Relaxed structures: MnBi2Te4

In a sheet of MnBi2Te4, every Mn atom was replaced by Co, Ni or Ge. Each began in the structure of MnBi2Te4, and the atoms and the in-plane lattice relaxed within its symmetry.

A sheet of CoBi2Te4, spin-polarized, relaxed in PBEsol (VASP):
7
Lattice="4.0893 0 0 -2.0447 3.5415 0 0 0 23.7188" pbc="T T F"
Te 0 0 6.519
Bi 0 2.361 8.357
Te 2.045 1.18 10.648
Co 0 0 11.859
Te 0 2.361 13.07
Bi 2.045 1.18 15.362
Te 0 0 17.199

A sheet of NiBi2Te4, relaxed in PBEsol (VASP):
7
Lattice="4.0818 0 0 -2.0409 3.5349 0 0 0 23.8065" pbc="T T F"
Te 0 0 6.486
Bi 0 2.357 8.345
Te 2.041 1.178 10.635
Ni 0 0 11.903
Te 0 2.357 13.171
Bi 2.041 1.178 15.461
Te 0 0 17.32

A sheet of GeBi2Te4, held on the lattice of MnBi2Te4, relaxed in PBEsol (VASP):
7
Lattice="4.2586 0 0 -2.1293 3.688 0 0 0 23.797" pbc="T T F"
Te 0 0 6.383
Bi 0 2.459 8.145
Te 2.129 1.229 10.247
Ge 0 0 11.898
Te 0 2.459 13.55
Bi 2.129 1.229 15.652
Te 0 0 17.414
